NaLiLa2Hf4O12 (P1)

This crystal was modelled from NaLiLa2Ti4O12 (P1) by replacing Ti by Hf.

The geometry is from PBEsol (VASP, 520 eV cutoff). Single-point runs followed with the hybrid HSE06 (VASP). Values from the machine-learned potential MACE-MPA-0 follow a separate relaxation.

Computing times, on virtual CPUs of a shared Intel Xeon server
Method | k-points | One run
PBEsol (VASP) | 4×4×3 | 4.8 min on 2 CPUs
HSE06 (VASP) | 2×2×2 | 6.1 min on 8 CPUs
MACE-MPA-0 | n/a | under 1 s on 1 CPU
One run is the wall time to compute the 20-atom cell from scratch, at fixed geometry with those k-points, plus any analysis of its bands, orbitals and charges, which differs between methods.

Triclinic, P1 (No. 1), with a = 5.610 Å, b = 5.707 Å, c = 8.042 Å, α = 89.8°, β = 89.6°, γ = 89.9°
Li (0.954, 0.476, 0.675)
O (0.786, 0.286, 0.444), (0.920, 0.042, 0.740), (0.313, 0.197, 0.960), (0.234, 0.729, 0.935), (0.309, 0.187, 0.520), (0.420, 0.487, 0.240), (0.604, 0.518, 0.737), (0.687, 0.807, 0.461), (0.781, 0.276, 0.052), (0.705, 0.802, 0.024), (0.085, 0.967, 0.241), (0.201, 0.703, 0.554)
Na (0.995, 0.523, 0.233)
Hf (0.004, 0.004, 0.988), (0.506, 0.501, 0.987), (0.491, 0.499, 0.490), (0.999, 0.996, 0.490)
La (0.510, 0.041, 0.237), (0.495, 0.959, 0.741)

Property | Method and value
Band gap (eV) | PBEsol gives 3.76, HSE06 gives 5.48
Formation energy (eV/atom) | PBEsol gives −3.392, MACE-MPA-0 gives −3.457
Volume per atom (Å³) | PBEsol gives 12.87, MACE-MPA-0 gives 13.27
Bulk modulus (GPa) | MACE-MPA-0 gives 145
Harmonic-mean hole mass (m_e) | PBEsol gives 2.32

In PBEsol the gap is indirect; the valence edge is mainly O p; the conduction edge is mainly Hf d and La f.

At 0 K, MACE-MPA-0 finds no imaginary vibration in a supercell of 80 atoms.